Orthorhombic BaAgNaSe2 from first principles

BaAgNaSe2 was derived from BaAgCuSe2 (Cmme) by replacing Cu by Na.

We optimised the atoms and lattice with plane-wave HSE06 in our DFT code, keeping the symmetry. For comparison we relaxed it with r2SCAN (our DFT code), the hybrid HSE12+SOC (our DFT code) and the machine-learned potential SevenNet-l3i5+D3(BJ).

Computing times, on virtual CPUs of a shared AMD EPYC server
Method | k-points | One run
HSE06 (our DFT code) | 4×4×4 | 56 s on 4 CPUs
r2SCAN (our DFT code) | 5×5×4 | 71 s on 1 CPU
r2SCAN+D3(BJ) (VASP) | 5×5×4 | not given
TM (VASP) | 5×5×4 | not given
HSE12+SOC (our DFT code) | 3×3×3 | 2.4 min on 8 CPUs
SevenNet-l3i5+D3(BJ) | n/a | under 1 s on 1 CPU
One run is the wall time to compute the 10-atom cell from scratch, at fixed geometry with those k-points, plus any analysis of its bands, orbitals and charges, which differs between methods. Semilocal runs correct the energies, forces and stresses of HSE06 (our DFT code) and HSE12+SOC (our DFT code) for a coarse k-mesh, and a single run's time leaves them out.

A machine-learned potential finds that this structure, once disturbed, distorts and gains at least 87 meV per atom. HSE12 is a refit of the screened hybrid HSE06, with more exact exchange.

data_BaAgNaSe2
_symmetry_space_group_name_H-M 'Cmme'
_symmetry_Int_Tables_number 67
_cell_length_a 5.793
_cell_length_b 15.042
_cell_length_c 6.234
_cell_angle_alpha 90
_cell_angle_beta 90
_cell_angle_gamma 90
loop_
_atom_site_label
_atom_site_fract_x
_atom_site_fract_y
_atom_site_fract_z
Na1 0 0 0.5
Se1 0 0.6316 0.2218
Ag1 0.25 0 0
Ba1 0 0.25 0.2363

Property | HSE06 | r2SCAN | HSE12+SOC | SevenNet-l3i5+D3(BJ)
Band gap (eV) | 1.90 | 1.56 | 2.16 | n/a
Formation energy (eV/atom) | −1.172 | −1.216 | n/a | −1.066
Volume per atom (Å³) | 27.16 | 27.05 | 27.11 | 26.30
Bulk modulus (GPa) | 34 | 37 | 35 | 38
Harmonic-mean electron mass (m_e) | 0.185 | 0.194 | 0.189 | n/a
Shear modulus (GPa) | 14 | 15 | 14 | 14
Debye temperature from elasticity (K) | 183 | 188 | 185 | 184
Highest TO phonon at Γ (cm⁻¹) | n/a | n/a | 323 | 329

In HSE06 the gap is indirect. LDA in the program VASP disagrees on the band gap, giving 0.87 eV.

At 0 K, PBEsol in our DFT code finds it unstable, with imaginary vibration at the zone centre (down to 103i cm⁻¹).